Relaxed structures: Y2Ga3Al3

One point defect at a time was put into Y2Ga3Al3: Y vacancy; Al-on-Y antisite; Ga-on-Y antisite. The perfect cell has 32 atoms. Its lattice was held, and the atoms relaxed.

Y2Ga3Al3 (Pmmm), relaxed in PBEsol (GPAW):
{"group": "Pmmm", "cell": {"a": 4.219, "b": 4.248, "c": 8.336}, "sites": [["Al", "1g", 0, 0.5, 0.5], ["Al", "2t", 0.5, 0.5, 0.2523], ["Ga", "1b", 0.5, 0, 0], ["Ga", "1d", 0.5, 0, 0.5], ["Ga", "1e", 0, 0.5, 0], ["Y", "2q", 0, 0, 0.2471]]}

A neutral Y vacancy in Y2Ga3Al3 (Pmmm), 32-atom cell, relaxed in r2SCAN (VASP):
{"group": "Fmm2", "cell": {"a": 8.545, "b": 16.984, "c": 16.776}, "sites": [["Al", "8b", 0.25, 0.25, 0.2509], ["Al", "8d", 0.2331, 0, 0.7549], ["Al", "16e", 0.2332, 0.1185, 0.8741], ["Al", "16e", 0.2488, 0.1242, 0.6274], ["Ga", "8b", 0.25, 0.25, 0.4995], ["Ga", "8c", 0, 0.1184, 0.994], ["Ga", "8c", 0, 0.1206, 0.7543], ["Ga", "8c", 0, 0.1249, 0.4999], ["Ga", "8c", 0, 0.1249, 0.2503], ["Ga", "8d", 0.2339, 0, 0.9935], ["Y", "4a", 0, 0, 0.1267], ["Y", "4a", 0, 0, 0.3758], ["Y", "4a", 0, 0, 0.6202], ["Y", "8c", 0, 0.2472, 0.3767], ["Y", "8c", 0, 0.2494, 0.1234]]}

A neutral Y vacancy in Y2Ga3Al3 (Pmmm), 32-atom cell, relaxed in PBEsol (GPAW):
{"group": "Fmm2", "cell": {"a": 8.497, "b": 16.875, "c": 16.673}, "sites": [["Al", "8b", 0.25, 0.25, 0.251], ["Al", "8d", 0.235, 0, 0.7546], ["Al", "16e", 0.2354, 0.1194, 0.8743], ["Al", "16e", 0.2491, 0.1241, 0.6266], ["Ga", "8b", 0.25, 0.25, 0.4995], ["Ga", "8c", 0, 0.1193, 0.9948], ["Ga", "8c", 0, 0.1213, 0.7537], ["Ga", "8c", 0, 0.1247, 0.4997], ["Ga", "8c", 0, 0.1247, 0.2506], ["Ga", "8d", 0.2359, 0, 0.9944], ["Y", "4a", 0, 0, 0.1264], ["Y", "4a", 0, 0, 0.376], ["Y", "4a", 0, 0, 0.6207], ["Y", "8c", 0, 0.2476, 0.3767], ["Y", "8c", 0, 0.2494, 0.1234]]}

A neutral Al-on-Y antisite in Y2Ga3Al3 (Pmmm), 32-atom cell, relaxed in r2SCAN (VASP):
{"group": "Fmm2", "cell": {"a": 8.545, "b": 16.984, "c": 16.776}, "sites": [["Al", "4a", 0, 0, 0.8777], ["Al", "8b", 0.25, 0.25, 0.2506], ["Al", "8d", 0.2361, 0, 0.7541], ["Al", "16e", 0.2372, 0.1204, 0.8736], ["Al", "16e", 0.2488, 0.1242, 0.6276], ["Ga", "8b", 0.25, 0.25, 0.4992], ["Ga", "8c", 0, 0.1204, 0.9949], ["Ga", "8c", 0, 0.1208, 0.7538], ["Ga", "8c", 0, 0.1248, 0.2499], ["Ga", "8c", 0, 0.1253, 0.4998], ["Ga", "8d", 0.2397, 0, 0.9958], ["Y", "4a", 0, 0, 0.127], ["Y", "4a", 0, 0, 0.3758], ["Y", "4a", 0, 0, 0.6193], ["Y", "8c", 0, 0.2462, 0.3763], ["Y", "8c", 0, 0.2493, 0.1232]]}

A neutral Al-on-Y antisite in Y2Ga3Al3 (Pmmm), 32-atom cell, relaxed in PBEsol (GPAW):
{"group": "Fmm2", "cell": {"a": 8.497, "b": 16.875, "c": 16.673}, "sites": [["Al", "4a", 0, 0, 0.8775], ["Al", "8b", 0.25, 0.25, 0.2506], ["Al", "8d", 0.2387, 0, 0.7535], ["Al", "16e", 0.2398, 0.1214, 0.8739], ["Al", "16e", 0.2491, 0.1242, 0.6267], ["Ga", "8b", 0.25, 0.25, 0.4992], ["Ga", "8c", 0, 0.1216, 0.9963], ["Ga", "8c", 0, 0.1221, 0.7526], ["Ga", "8c", 0, 0.1247, 0.2501], ["Ga", "8c", 0, 0.1251, 0.4997], ["Ga", "8d", 0.2423, 0, 0.9972], ["Y", "4a", 0, 0, 0.1265], ["Y", "4a", 0, 0, 0.376], ["Y", "4a", 0, 0, 0.6202], ["Y", "8c", 0, 0.247, 0.3763], ["Y", "8c", 0, 0.2494, 0.1232]]}

A neutral Ga-on-Y antisite in Y2Ga3Al3 (Pmmm), 32-atom cell, relaxed in r2SCAN (VASP):
{"group": "Fmm2", "cell": {"a": 8.545, "b": 16.984, "c": 16.776}, "sites": [["Al", "8b", 0.25, 0.25, 0.2506], ["Al", "8d", 0.2379, 0, 0.7537], ["Al", "16e", 0.2374, 0.1205, 0.8739], ["Al", "16e", 0.2487, 0.1243, 0.6277], ["Ga", "4a", 0, 0, 0.8743], ["Ga", "8b", 0.25, 0.25, 0.4994], ["Ga", "8c", 0, 0.1208, 0.9955], ["Ga", "8c", 0, 0.1229, 0.752], ["Ga", "8c", 0, 0.1248, 0.2501], ["Ga", "8c", 0, 0.1251, 0.5001], ["Ga", "8d", 0.241, 0, 0.9969], ["Y", "4a", 0, 0, 0.1267], ["Y", "4a", 0, 0, 0.3761], ["Y", "4a", 0, 0, 0.6206], ["Y", "8c", 0, 0.2467, 0.3764], ["Y", "8c", 0, 0.2492, 0.1232]]}

A neutral Ga-on-Y antisite in Y2Ga3Al3 (Pmmm), 32-atom cell, relaxed in PBEsol (GPAW):
{"group": "Fmm2", "cell": {"a": 8.497, "b": 16.875, "c": 16.673}, "sites": [["Al", "8b", 0.25, 0.25, 0.2505], ["Al", "8d", 0.24, 0, 0.753], ["Al", "16e", 0.2405, 0.1217, 0.8739], ["Al", "16e", 0.2491, 0.1243, 0.6267], ["Ga", "4a", 0, 0, 0.8767], ["Ga", "8b", 0.25, 0.25, 0.4993], ["Ga", "8c", 0, 0.1222, 0.997], ["Ga", "8c", 0, 0.1233, 0.7515], ["Ga", "8c", 0, 0.1247, 0.2501], ["Ga", "8c", 0, 0.125, 0.4998], ["Ga", "8d", 0.2436, 0, 0.9979], ["Y", "4a", 0, 0, 0.1259], ["Y", "4a", 0, 0, 0.376], ["Y", "4a", 0, 0, 0.6212], ["Y", "8c", 0, 0.2476, 0.3763], ["Y", "8c", 0, 0.2494, 0.1232]]}
